Relaxed structures: Na2InGaSe4

Films of Na2InGaSe4 with (100) faces were cut to different thicknesses. Each has the bulk's composition, and bare surfaces. The in-plane lattice was held at the bulk's, and all atoms relaxed.

The (100) surface of Na2InGaSe4 (I-4), 6.7 Å film, relaxed in HSE06:
16
Lattice="10.4438 0 0 0 6.6433 0 0 0 19.5286" pbc="T T F"
Se 8.525 4.903 6.769
Se 5.794 0.806 6.871
Na 6.204 3.373 7.939
Na 3.245 0.288 7.954
Ga 7.528 0.011 8.171
In 9.977 3.633 8.352
Se 9.282 1.371 9.285
Se 1.665 4.64 9.308
Se 4.06 1.951 10.243
Se 6.887 5.325 10.221
In 4.755 6.332 11.177
Ga 2.306 3.31 11.358
Na 8.467 3.033 11.574
Na 0.982 6.592 11.589
Se 0.572 2.515 12.658
Se 3.303 5.062 12.76

The (100) surface of Na2InGaSe4 (I-4), 6.7 Å film, relaxed in PBEsol:
16
Lattice="9.9511 0 0 0 6.7101 0 0 0 19.5286" pbc="T T F"
Se 8.116 4.966 6.7
Se 5.437 0.875 6.888
Na 5.788 3.497 7.874
Ga 7.208 0.046 8.105
Na 2.917 0.496 8.14
In 9.543 3.709 8.319
Se 9.055 1.341 9.129
Se 1.692 4.688 9.378
Se 6.668 5.377 10.15
Se 4.08 2.014 10.4
In 4.567 6.357 11.21
Na 7.892 2.859 11.389
Ga 2.232 3.309 11.423
Na 0.812 6.568 11.654
Se 0.461 2.48 12.641
Se 3.14 5.099 12.829

The (100) surface of Na2InGaSe4 (I-4), 6.7 Å film, relaxed in r2SCAN:
16
Lattice="10.1385 0 0 0 6.6945 0 0 0 19.5286" pbc="T T F"
Se 8.273 4.938 6.713
Se 5.565 0.841 6.894
Na 5.924 3.462 7.903
Ga 7.335 0.022 8.113
Na 3.015 0.457 8.083
In 9.722 3.688 8.318
Se 9.159 1.346 9.151
Se 1.699 4.676 9.342
Se 6.768 5.366 10.186
Se 4.09 2.001 10.378
In 4.653 6.353 11.211
Na 8.085 2.89 11.446
Ga 2.266 3.325 11.416
Na 0.855 6.58 11.626
Se 0.496 2.507 12.635
Se 3.204 5.104 12.815

The (100) surface of Na2InGaSe4 (I-4), 10.1 Å film, relaxed in HSE06:
24
Lattice="10.4438 0 0 0 6.6433 0 0 0 22.8837" pbc="T T F"
Se 6.143 1.066 6.347
Na 6.565 3.773 6.833
Se 9.036 5.285 6.911
Na 4.03 0.068 7.953
Ga 7.533 0.269 8.025
In 9.769 3.791 8.794
Se 6.29 5.406 9.513
Se 8.695 1.693 9.7
Se 1.434 4.754 9.838
Se 3.965 1.928 10.09
In 5.012 0 11.442
Na 10.427 0 11.442
Ga 2.546 3.322 11.442
Na 6.533 3.322 11.442
Se 3.965 4.715 12.794
Se 1.434 1.89 13.046
Se 8.695 4.95 13.183
Se 6.29 1.237 13.37
In 9.769 2.853 14.089
Ga 7.533 6.374 14.859
Na 4.03 6.575 14.931
Se 9.036 1.358 15.973
Na 6.565 2.87 16.05
Se 6.143 5.577 16.536

The (100) surface of Na2InGaSe4 (I-4), 10.1 Å film, relaxed in PBEsol:
24
Lattice="9.9511 0 0 0 6.7101 0 0 0 22.8837" pbc="T T F"
Se 5.441 1.016 6.479
Se 8.645 5.426 6.67
Na 6.234 3.656 7.071
Ga 7.193 0.329 7.806
Na 3.331 6.704 8.144
In 9.234 4.129 8.768
Se 8.357 1.834 9.405
Se 6.594 5.496 9.639
Se 1.396 4.947 9.983
Se 3.997 1.952 10.1
In 5.093 0 11.442
Na 9.451 0 11.442
Ga 2.531 3.355 11.442
Na 6.371 3.355 11.442
Se 3.997 4.758 12.784
Se 1.396 1.763 12.901
Se 6.594 1.214 13.245
Se 8.357 4.876 13.479
In 9.234 2.581 14.115
Na 3.331 0.006 14.74
Ga 7.193 6.381 15.078
Na 6.234 3.054 15.812
Se 8.645 1.284 16.213
Se 5.441 5.694 16.405

The (100) surface of Na2InGaSe4 (I-4), 10.1 Å film, relaxed in r2SCAN:
24
Lattice="10.1385 0 0 0 6.6945 0 0 0 22.8837" pbc="T T F"
Se 5.795 1.029 6.371
Se 8.786 5.33 6.798
Na 6.327 3.719 6.922
Ga 7.305 0.26 7.934
Na 3.747 6.62 8.059
In 9.501 3.878 8.728
Se 6.24 5.429 9.538
Se 8.486 1.721 9.575
Se 1.43 4.838 9.877
Se 3.926 1.946 10.069
In 4.949 0 11.442
Na 10.008 0 11.442
Ga 2.54 3.347 11.442
Na 6.429 3.347 11.442
Se 3.926 4.748 12.815
Se 1.43 1.857 13.006
Se 6.24 1.266 13.346
Se 8.486 4.973 13.309
In 9.501 2.816 14.156
Na 3.747 0.074 14.825
Ga 7.305 6.435 14.949
Na 6.327 2.976 15.962
Se 8.786 1.364 16.085
Se 5.795 5.665 16.513

The (100) surface of Na2InGaSe4 (I-4), 13.4 Å film, relaxed in HSE06:
32
Lattice="10.4438 0 0 0 6.6433 0 0 0 26.2387" pbc="T T F"
Se 5.962 0.99 6.531
Se 8.879 5.224 6.882
Na 6.428 3.659 7.183
Ga 7.489 0.234 8.091
Na 3.929 0.049 8.283
In 9.941 3.808 8.658
Se 8.918 1.667 9.545
Se 1.588 4.817 9.707
Se 6.387 5.44 9.777
Se 4.294 2.117 10.282
Na 7.121 3.163 11.376
Ga 2.674 3.452 11.442
Na 10.375 6.578 11.388
In 5.109 0.074 11.673
Se 1.288 2.028 12.763
Se 3.613 5.069 12.98
Se 8.835 4.896 13.258
Se 6.51 1.294 13.476
In 10.331 3.247 14.565
Ga 7.896 6.513 14.796
Na 1.899 0.158 14.862
Na 5.153 3.387 14.851
Se 9.516 1.205 15.957
Se 1.165 4.525 16.462
Se 6.81 5.148 16.532
Se 3.696 1.655 16.694
In 4.719 6.157 17.58
Na 9.151 3.273 17.956
Ga 2.267 3.087 18.147
Na 1.206 6.306 19.056
Se 3.657 4.741 19.357
Se 0.74 2.331 19.708

The (100) surface of Na2InGaSe4 (I-4), 13.4 Å film, relaxed in PBEsol:
32
Lattice="9.9511 0 0 0 6.7101 0 0 0 26.2387" pbc="T T F"
Se 5.452 1.021 6.57
Se 8.37 5.292 6.703
Na 6.035 3.568 7.581
Ga 7.114 0.259 7.959
Na 3.413 0.156 8.293
In 9.428 3.996 8.569
Se 8.545 1.757 9.359
Se 1.531 4.962 9.728
Se 6.512 5.564 9.903
Se 4.227 2.168 10.214
Na 9.661 6.651 11.329
Ga 2.603 3.501 11.39
Na 6.918 3.156 11.453
In 5.009 0.104 11.641
Se 1.239 2.015 12.664
Se 3.502 5.143 12.907
Se 8.477 4.922 13.332
Se 6.215 1.34 13.575
In 0.033 3.251 14.598
Na 1.943 0.199 14.786
Ga 7.578 6.564 14.848
Na 4.686 3.414 14.909
Se 9.203 1.187 16.025
Se 1.536 4.501 16.336
Se 6.506 5.103 16.511
Se 3.57 1.598 16.879
In 4.453 6.07 17.67
Na 8.389 3.199 17.946
Ga 2.138 3.096 18.279
Na 1.059 6.498 18.658
Se 3.395 4.773 19.536
Se 0.476 2.334 19.669

The (100) surface of Na2InGaSe4 (I-4), 13.4 Å film, relaxed in r2SCAN:
32
Lattice="10.1385 0 0 0 6.6945 0 0 0 26.2387" pbc="T T F"
Se 5.682 1.007 6.5
Se 8.604 5.279 6.776
Na 6.21 3.598 7.387
Ga 7.255 0.243 7.989
Na 3.717 0.026 8.297
In 9.651 3.908 8.596
Se 8.645 1.739 9.442
Se 1.554 4.925 9.738
Se 6.317 5.515 9.786
Se 4.213 2.153 10.235
Na 9.966 6.692 11.345
Na 6.936 3.221 11.409
Ga 2.629 3.502 11.427
In 5.009 0.109 11.656
Se 1.295 2.023 12.738
Se 3.564 5.106 12.97
Se 8.633 4.936 13.269
Se 6.364 1.324 13.5
In 10.078 3.239 14.583
Na 1.867 0.126 14.83
Ga 7.699 6.54 14.811
Na 4.897 3.35 14.894
Se 9.282 1.194 16.004
Se 1.248 4.527 16.453
Se 6.623 5.117 16.501
Se 3.576 1.609 16.797
In 4.582 6.134 17.643
Na 8.786 3.321 17.942
Ga 2.185 3.104 18.249
Na 1.141 6.444 18.851
Se 3.534 4.763 19.462
Se 0.612 2.34 19.739

The (100) surface of Na2InGaSe4 (I-4), 16.8 Å film, relaxed in HSE06:
40
Lattice="10.4438 0 0 0 6.6433 0 0 0 29.5938" pbc="T T F"
Se 5.946 1.052 6.587
Se 8.866 5.299 6.865
Na 6.424 3.706 7.267
Ga 7.493 0.288 8.123
Na 3.896 0.054 8.284
In 9.929 3.878 8.629
Se 8.927 1.748 9.558
Se 1.562 4.858 9.715
Se 6.438 5.483 9.815
Se 4.162 2.145 10.242
Na 0.108 0.125 11.348
Ga 2.635 3.511 11.472
In 5.155 0.203 11.64
Na 7.46 3.424 11.566
Se 3.652 5.158 12.908
Se 1.322 2.128 12.952
Se 6.575 1.451 13.401
Se 9.179 5.156 13.4
Na 2.013 0 14.797
Ga 7.878 0 14.797
Na 4.823 3.322 14.797
In 10.373 3.322 14.797
Se 9.179 1.488 16.193
Se 6.575 5.192 16.193
Se 1.322 4.515 16.642
Se 3.652 1.485 16.686
Na 7.46 3.219 18.028
In 5.155 6.44 17.954
Ga 2.635 3.132 18.122
Na 0.108 6.518 18.246
Se 4.162 4.498 19.351
Se 6.438 1.16 19.779
Se 1.562 1.786 19.879
Se 8.927 4.895 20.036
In 9.929 2.766 20.965
Na 3.896 6.59 21.309
Ga 7.493 6.356 21.471
Na 6.424 2.937 22.327
Se 8.866 1.344 22.729
Se 5.946 5.592 23.007

The (100) surface of Na2InGaSe4 (I-4), 16.8 Å film, relaxed in PBEsol:
40
Lattice="9.9511 0 0 0 6.7101 0 0 0 29.5938" pbc="T T F"
Se 5.48 1.167 6.557
Se 8.385 5.445 6.739
Na 6.031 3.714 7.528
Ga 7.102 0.399 7.993
Na 3.547 0.174 8.349
In 9.423 4.114 8.587
Se 8.485 1.916 9.429
Se 1.494 5.093 9.781
Se 6.296 5.683 9.831
Se 4.13 2.341 10.212
Na 9.906 0.294 11.335
Na 7.057 3.514 11.539
Ga 2.593 3.688 11.466
In 4.987 0.332 11.636
Se 1.401 2.19 12.929
Se 3.531 5.339 12.932
Se 6.359 1.546 13.445
Se 8.861 5.234 13.386
Na 1.694 0 14.797
Ga 7.578 0 14.797
In 0.017 3.355 14.797
Na 4.471 3.355 14.797
Se 6.359 5.164 16.149
Se 8.861 1.476 16.208
Se 3.531 1.371 16.662
Se 1.401 4.52 16.664
In 4.987 6.378 17.958
Ga 2.593 3.022 18.127
Na 7.057 3.196 18.055
Na 9.906 6.416 18.259
Se 4.13 4.369 19.382
Se 6.296 1.027 19.763
Se 1.494 1.617 19.813
Se 8.485 4.794 20.165
In 9.423 2.596 21.007
Na 3.547 6.536 21.244
Ga 7.102 6.311 21.601
Na 6.031 2.996 22.066
Se 8.385 1.265 22.855
Se 5.48 5.543 23.036

The (100) surface of Na2InGaSe4 (I-4), 16.8 Å film, relaxed in r2SCAN:
40
Lattice="10.1385 0 0 0 6.6945 0 0 0 29.5938" pbc="T T F"
Se 5.669 1.146 6.549
Se 8.578 5.419 6.77
Na 6.189 3.72 7.474
Ga 7.251 0.37 8.022
Na 3.694 0.142 8.321
In 9.643 4.048 8.573
Se 8.651 1.889 9.457
Se 1.534 5.042 9.745
Se 6.33 5.645 9.82
Se 4.141 2.297 10.23
Na 0.003 0.258 11.317
Na 7.197 3.508 11.54
Ga 2.612 3.658 11.469
In 5.042 0.308 11.648
Se 1.37 2.187 12.923
Se 3.568 5.301 12.937
Se 6.452 1.528 13.437
Se 9 5.231 13.388
Na 1.737 0 14.797
Ga 7.693 0 14.797
Na 4.581 3.347 14.797
In 10.119 3.347 14.797
Se 9 1.464 16.206
Se 6.452 5.167 16.157
Se 3.568 1.394 16.657
Se 1.37 4.507 16.671
In 5.042 6.386 17.946
Ga 2.612 3.037 18.125
Na 7.197 3.186 18.054
Na 0.003 6.437 18.277
Se 4.141 4.398 19.364
Se 6.33 1.05 19.774
Se 1.534 1.653 19.848
Se 8.651 4.806 20.137
In 9.643 2.647 21.021
Na 3.694 6.553 21.273
Ga 7.251 6.324 21.572
Na 6.189 2.974 22.12
Se 8.578 1.276 22.823
Se 5.669 5.548 23.045
